Relaxed structures from a DFT study of P on Ge's site in GeO2 (P42/mnm)

They can include metastable forms, forms that only their symmetry keeps from distorting, and reference structures, such as a clean host or a free molecule. Many lattices were held, and may come from another functional.

A supercell with the defect (23 Ge, 48 O and 1 P atoms, charge +1), relaxed in r2SCAN:
72
Lattice="-8.8416 0 0 0 -8.8416 0 -4.4208 -4.4208 8.6625" pbc="T T T"
O -7.578 -7.578 0
O -3.086 -7.476 0
O -5.809 -5.809 0
O -1.365 -5.756 0
Ge -4.421 -4.421 0
Ge 0 -4.421 0
O -7.476 -3.086 0
O -3.032 -3.033 0
O -5.755 -1.366 0
O -1.264 -1.264 0
Ge -4.421 0 0
P 0 0 0
O -0.809 -8.033 1.297
O -8.033 -0.809 1.297
O -5.292 -7.991 1.439
Ge -6.651 -6.651 1.445
Ge -2.224 -6.618 1.427
O -7.991 -5.293 1.439
O -3.569 -5.273 1.443
O -5.273 -3.569 1.443
O -0.851 -3.549 1.439
Ge -6.617 -2.224 1.428
Ge -2.19 -2.191 1.445
O -3.549 -0.851 1.439
O -10.177 -10.178 2.879
O -5.797 -10.18 2.87
Ge -8.841 -8.842 2.858
Ge -4.42 -8.842 2.883
O -7.505 -7.506 2.879
O -3.044 -7.504 2.87
O -10.179 -5.798 2.87
O -5.78 -5.781 2.887
Ge -8.841 -4.421 2.883
Ge -4.421 -4.421 2.9
O -3.061 -3.062 2.887
O -7.503 -3.044 2.87
O -7.982 -9.701 4.316
O -3.563 -9.699 4.331
O -9.702 -7.982 4.316
O -5.278 -7.984 4.331
Ge -6.631 -6.631 4.331
Ge -2.21 -6.631 4.331
O -7.984 -5.279 4.331
O -3.561 -5.281 4.347
O -9.699 -3.564 4.331
O -5.28 -3.561 4.347
Ge -6.631 -2.211 4.331
Ge -2.21 -2.211 4.331
O -10.201 -10.201 5.776
O -5.759 -10.218 5.793
Ge -8.842 -8.842 5.763
Ge -4.421 -8.842 5.779
O -7.482 -7.482 5.776
O -3.083 -7.465 5.793
O -10.218 -5.759 5.793
O -5.757 -5.757 5.784
Ge -8.842 -4.421 5.779
Ge -4.421 -4.421 5.805
O -7.465 -3.083 5.793
O -3.085 -3.085 5.784
O -9.714 -12.412 7.223
Ge -11.072 -11.072 7.217
Ge -6.645 -11.038 7.235
O -12.411 -9.713 7.223
O -7.989 -9.694 7.22
O -9.694 -7.99 7.22
O -5.271 -7.97 7.223
Ge -11.038 -6.645 7.235
Ge -6.611 -6.612 7.217
O -7.97 -5.272 7.223
O -5.23 -12.454 7.365
O -12.454 -5.23 7.366

A supercell with the defect (63 Ge, 128 O and 1 P atoms, charge +1), relaxed in r2SCAN:
192
Lattice="-8.8416 -8.8416 0 8.8416 -8.8416 0 0 -8.8416 11.55" pbc="T T T"
O -1.361 -14.6 0
Ge 0.003 -13.254 0
O -3.07 -11.911 0
O 1.354 -11.912 0
O -5.759 -10.203 0
O -1.352 -10.194 0
O 3.07 -10.195 0
Ge -4.413 -8.839 0
Ge 0 -8.842 0
Ge 4.413 -8.844 0
O -7.578 -7.579 0
O -3.07 -7.488 0
O 1.352 -7.489 0
O 5.759 -7.481 0
O -5.809 -5.809 0
O -1.354 -5.771 0
O 3.07 -5.772 0
Ge -4.421 -4.421 0
Ge -0.003 -4.429 0
Ge 4.421 -4.421 0
O 1.361 -3.083 0
O -3.032 -3.032 0
O -1.263 -1.263 0
P 0 0 0
O -0.807 -16.876 1.294
O -8.034 -9.649 1.294
Ge -2.225 -15.458 1.426
Ge 2.192 -15.492 1.444
O -3.565 -14.119 1.445
O 0.854 -14.136 1.435
O -5.277 -12.406 1.445
O -0.856 -12.406 1.445
O 3.565 -12.407 1.436
Ge -6.616 -11.067 1.426
Ge -2.21 -11.051 1.444
Ge 2.208 -11.049 1.444
Ge 6.65 -11.033 1.445
O -3.564 -9.698 1.445
O 0.859 -9.7 1.446
O 5.294 -9.695 1.435
O -5.294 -7.988 1.435
O -0.859 -7.983 1.446
O 3.564 -7.985 1.445
Ge -2.208 -6.634 1.444
Ge 2.21 -6.632 1.444
O -3.565 -5.277 1.436
O 0.856 -5.278 1.445
O -0.854 -3.548 1.435
Ge 0 -17.683 2.856
O -3.036 -16.354 2.864
O 1.337 -16.347 2.875
O -1.33 -14.647 2.864
O 3.06 -14.622 2.881
Ge -4.421 -13.262 2.89
Ge 0.005 -13.265 2.884
Ge 4.421 -13.263 2.887
O -7.512 -11.877 2.864
O -3.07 -11.912 2.886
O 1.356 -11.916 2.886
O 5.781 -11.902 2.881
O -5.806 -10.171 2.864
O -1.352 -10.193 2.889
O 3.074 -10.197 2.887
O 7.505 -10.178 2.875
Ge -4.423 -8.836 2.885
Ge 0 -8.842 2.892
Ge 4.423 -8.847 2.885
O -3.074 -7.486 2.887
O 1.352 -7.49 2.889
O -1.356 -5.768 2.887
O 3.07 -5.772 2.886
Ge -0.005 -4.418 2.885
O 0.856 -18.54 4.306
O -0.856 -16.827 4.307
O 3.557 -16.824 4.328
Ge -2.206 -15.477 4.324
Ge 2.212 -15.471 4.332
O -3.558 -14.126 4.325
O 0.859 -14.127 4.328
O 5.279 -14.121 4.33
O -5.284 -12.399 4.325
O -0.862 -12.413 4.327
O 3.563 -12.404 4.33
O 7.983 -12.398 4.328
Ge -2.211 -11.052 4.33
Ge 2.21 -11.052 4.334
Ge 6.63 -11.053 4.332
Ge -6.636 -11.047 4.324
O -3.572 -9.704 4.327
O 0.859 -9.701 4.338
O 5.285 -9.701 4.328
O -0.859 -7.983 4.338
O 3.571 -7.979 4.327
Ge -2.21 -6.632 4.334
Ge 2.211 -6.631 4.33
O 0.862 -5.27 4.327
O -1.351 -19.034 5.772
O 3.066 -19.032 5.77
Ge 0 -17.683 5.763
O -3.066 -16.334 5.77
O 1.351 -16.332 5.772
O -5.772 -14.613 5.772
O -1.349 -14.617 5.77
O 3.07 -14.613 5.778
Ge -4.421 -13.262 5.773
Ge 0 -13.262 5.775
Ge 4.421 -13.262 5.777
O -7.493 -11.908 5.77
O -3.07 -11.912 5.772
O 1.349 -11.908 5.78
O 5.772 -11.912 5.778
O -1.351 -10.193 5.778
O 3.066 -10.19 5.78
Ge -4.421 -8.842 5.775
Ge 0 -8.842 5.787
Ge 4.421 -8.842 5.775
O -3.066 -7.493 5.78
O 1.351 -7.49 5.778
O -1.349 -5.775 5.78
Ge 0 -4.421 5.775
O -0.862 -21.254 7.223
Ge -2.211 -19.894 7.22
Ge 2.21 -19.893 7.216
O -3.571 -18.546 7.223
O 0.859 -18.542 7.212
O -5.285 -16.824 7.222
O -0.859 -16.824 7.212
O 3.571 -16.821 7.223
Ge -6.63 -15.471 7.218
Ge -2.21 -15.473 7.216
Ge 2.211 -15.472 7.22
Ge 6.636 -15.477 7.226
O -7.983 -14.126 7.222
O -3.563 -14.121 7.22
O 0.862 -14.112 7.223
O 5.284 -14.126 7.225
O -5.279 -12.404 7.22
O -0.859 -12.398 7.222
O 3.558 -12.399 7.225
Ge -2.212 -11.053 7.218
Ge 2.206 -11.047 7.226
O -3.557 -9.701 7.222
O 0.856 -9.698 7.244
O -0.856 -7.985 7.243
Ge 0.005 -22.106 8.665
O -3.07 -20.753 8.664
O 1.356 -20.757 8.663
O -1.352 -19.035 8.661
O 3.074 -19.039 8.663
Ge -4.423 -17.678 8.665
Ge 0 -17.683 8.658
Ge 4.423 -17.688 8.665
O 5.806 -16.354 8.686
O -7.505 -16.347 8.675
O -3.074 -16.328 8.663
O 1.352 -16.332 8.661
O -5.781 -14.622 8.669
O -1.356 -14.609 8.664
O 3.07 -14.613 8.664
O 7.512 -14.647 8.686
Ge -4.421 -13.262 8.663
Ge -0.005 -13.26 8.666
Ge 4.421 -13.263 8.66
O -3.06 -11.902 8.669
O 1.33 -11.877 8.686
O -1.337 -10.178 8.675
O 3.036 -10.171 8.686
Ge 0 -8.842 8.694
O 0.854 -22.977 10.115
O -0.856 -21.247 10.105
O 3.565 -21.248 10.114
Ge -2.21 -19.893 10.106
Ge 2.208 -19.891 10.106
O -3.564 -18.54 10.105
O 0.859 -18.542 10.104
O 5.294 -18.537 10.115
O -5.294 -16.829 10.115
O -0.859 -16.824 10.104
O 3.564 -16.827 10.105
Ge -6.65 -15.492 10.105
Ge -2.208 -15.476 10.106
Ge 2.21 -15.474 10.106
Ge 6.616 -15.458 10.124
O -3.565 -14.118 10.114
O 0.856 -14.119 10.105
O 5.277 -14.119 10.105
O -0.854 -12.389 10.115
O 3.564 -12.406 10.105
Ge 2.225 -11.067 10.124
Ge -2.192 -11.033 10.106
O 8.034 -16.875 10.256
O 0.808 -9.649 10.256

A supercell with the defect (23 Ge, 48 O and 1 P atoms, charge +1), relaxed in HSE06:
72
Lattice="-8.834 0 0 0 -8.834 0 -4.417 -4.417 8.6365" pbc="T T T"
O -7.576 -7.576 0
O -3.083 -7.468 0
O -5.808 -5.808 0
O -1.366 -5.751 0
Ge -4.417 -4.417 0
Ge 0 -4.417 0
O -7.468 -3.083 0
O -3.026 -3.026 0
O -5.751 -1.366 0
O -1.258 -1.258 0
Ge -4.417 0 0
P 0 0 0
O -0.806 -8.028 1.289
O -8.028 -0.806 1.289
O -5.288 -7.986 1.435
Ge -6.647 -6.647 1.441
Ge -2.223 -6.611 1.423
O -7.986 -5.288 1.435
O -3.567 -5.267 1.438
O -5.267 -3.567 1.438
O -0.848 -3.546 1.435
Ge -6.611 -2.223 1.423
Ge -2.187 -2.187 1.441
O -3.546 -0.848 1.435
Ge -8.834 -8.834 2.847
O -10.169 -10.169 2.869
O -5.793 -10.173 2.861
Ge -4.417 -8.834 2.875
O -7.499 -7.499 2.869
O -3.041 -7.495 2.861
O -10.173 -5.794 2.861
O -5.777 -5.777 2.878
Ge -8.834 -4.417 2.875
Ge -4.417 -4.417 2.892
O -3.057 -3.057 2.878
O -7.495 -3.041 2.861
O -7.976 -9.692 4.301
O -3.561 -9.689 4.318
O -9.692 -7.976 4.301
O -5.272 -7.978 4.318
Ge -6.626 -6.626 4.318
Ge -2.209 -6.626 4.318
O -7.979 -5.273 4.318
O -3.559 -5.275 4.335
O -9.69 -3.562 4.318
O -5.275 -3.559 4.335
Ge -6.626 -2.209 4.318
Ge -2.209 -2.209 4.318
Ge -8.834 -8.834 5.744
O -10.194 -10.194 5.758
O -5.756 -10.21 5.775
Ge -4.417 -8.834 5.762
O -7.474 -7.474 5.758
O -3.078 -7.457 5.776
O -10.211 -5.756 5.776
O -5.752 -5.752 5.767
Ge -8.834 -4.417 5.762
Ge -4.417 -4.417 5.79
O -7.458 -3.078 5.775
O -3.082 -3.082 5.767
O -9.705 -12.403 7.202
Ge -11.064 -11.064 7.196
Ge -6.64 -11.028 7.213
O -12.403 -9.705 7.201
O -7.984 -9.684 7.198
O -9.684 -7.984 7.199
O -5.265 -7.963 7.202
Ge -11.028 -6.64 7.214
Ge -6.604 -6.604 7.196
O -7.963 -5.265 7.201
O -5.223 -12.445 7.347
O -12.445 -5.223 7.347

A supercell with the defect (23 Ge, 48 O and 1 P atoms, charge +1), relaxed in PBEsol:
72
Lattice="-8.8986 0 0 0 -8.8986 0 -4.4493 -4.4493 8.7285" pbc="T T T"
O -7.63 -7.63 0
O -3.107 -7.521 0
O -5.85 -5.85 0
O -1.378 -5.791 0
Ge -4.449 -4.449 0
Ge 0 -4.449 0
O -7.521 -3.107 0
O -3.049 -3.049 0
O -5.791 -1.378 0
O -1.269 -1.269 0
Ge -4.449 0 0
P 0 0 0
O -0.812 -8.086 1.301
O -8.086 -0.812 1.302
Ge -2.237 -6.661 1.438
Ge -6.661 -2.237 1.438
O -5.326 -8.044 1.45
Ge -6.696 -6.696 1.455
O -8.045 -5.327 1.45
O -3.593 -5.306 1.454
O -5.306 -3.593 1.454
O -0.854 -3.573 1.45
Ge -2.202 -2.203 1.455
O -3.572 -0.854 1.45
O -10.244 -10.244 2.9
O -5.837 -10.245 2.892
Ge -8.898 -8.899 2.877
Ge -4.449 -8.898 2.905
O -7.553 -7.554 2.9
O -3.06 -7.552 2.892
O -10.245 -5.838 2.892
O -5.82 -5.82 2.908
Ge -8.899 -4.449 2.905
Ge -4.449 -4.45 2.922
O -7.552 -3.061 2.892
O -3.078 -3.078 2.908
O -8.035 -9.762 4.348
O -9.763 -8.034 4.348
O -3.587 -9.76 4.364
O -5.311 -8.036 4.364
Ge -6.674 -6.674 4.364
Ge -2.225 -6.674 4.364
O -8.037 -5.312 4.364
O -3.585 -5.314 4.38
O -9.761 -3.588 4.364
O -5.313 -3.586 4.38
Ge -6.674 -2.225 4.364
Ge -2.225 -2.225 4.364
O -10.27 -10.269 5.82
O -5.796 -10.287 5.837
Ge -8.899 -8.898 5.806
Ge -4.449 -8.898 5.823
O -7.528 -7.527 5.82
O -3.103 -7.51 5.837
O -10.288 -5.796 5.837
O -5.795 -5.794 5.828
Ge -8.899 -4.449 5.823
O -7.51 -3.103 5.837
O -3.104 -3.104 5.828
Ge -4.449 -4.449 5.851
O -9.776 -12.494 7.278
Ge -11.146 -11.145 7.273
Ge -6.687 -11.111 7.29
O -12.494 -9.775 7.278
O -8.042 -9.755 7.274
O -9.755 -8.042 7.274
O -5.303 -8.021 7.278
Ge -11.111 -6.687 7.291
Ge -6.652 -6.652 7.273
O -8.022 -5.303 7.278
O -5.262 -12.536 7.427
O -12.536 -5.262 7.427
